Crystal record: Nb2Co3Al (P4/mmm)

This crystal was built from Ti2Co3Al (P4/mmm) by replacing Ti by Nb.

Structure relaxed by r2SCAN in the program VASP. Also run on that structure: PBEsol+SOC (VASP). Relaxed separately: PBEsol (VASP) and the machine-learned potential PET-OMat-S.

Computing times, on virtual CPUs of a shared Intel Xeon server
Method | k-points | One run
r2SCAN (VASP) | 13×13×4 | not given
r2SCAN (GPAW) | 13×13×4 | 3 min on 8 CPUs
PBEsol (VASP) | 13×13×4 | not given
PBEsol+SOC (VASP) | 13×13×4 | not given
TPSS (VASP) | 13×13×4 | not given
TM (VASP) | 13×13×4 | not given
RPA@PBEsol (VASP) | n/a | not given
PET-OMat-S | n/a | under 1 s on 1 CPU
One run is the wall time to compute the 6-atom cell from scratch, at fixed geometry with those k-points, plus any analysis of its bands, orbitals and charges, which differs between methods. The RPA's time for a cell covers about twenty starts of its program, on the primitive cell and several k-meshes, which count as one run.

The properties listed below are for a state with no moment on Co. The density of states is a broadened average over interpolated bands, and can be 20% or more from the value at the Fermi level itself.

Property | r2SCAN | PBEsol | PBEsol+SOC | PET-OMat-S
Formation energy (eV/atom) | −0.169 | −0.281 | n/a | −0.247
Volume per atom (Å³) | 12.98 | 12.81 | n/a | 13.36
Bulk modulus (GPa) | n/a | n/a | n/a | 187
Density of states at E_F (states/eV per atom) | 0.81 | 0.89 | 0.89 | n/a
Highest phonon at Γ (cm⁻¹) | n/a | 353 | n/a | 332

It has no band gap in r2SCAN, and the states at the Fermi level are mainly Co d and Nb d. r2SCAN-L in the program VASP has no result, as it failed a test of convergence.

At 0 K, PBEsol finds no imaginary vibration at the zone centre. The RPA's numerical error is about 5 meV per atom in a crystal with a clear gap and 15 in one without (40 in a magnetic metal), or at times three times that, so it doesn't resolve smaller differences. Its formation energies count from magnetic elements whose own energies can be 0.1 to 0.2 eV per atom off. In RPA@PBEsol (VASP), at the r2SCAN geometry and so with some strain energy, this crystal's formation energy from the elements is −0.181 eV/atom.

The crystal is tetragonal, P4/mmm (No. 123), with a = 2.776 Å, c = 10.100 Å. Its sites are Al 1b (0, 0, 1/2); Nb 2g (0, 0, 0.1789); Co 1c (1/2, 1/2, 0), 2h (1/2, 1/2, 0.3561).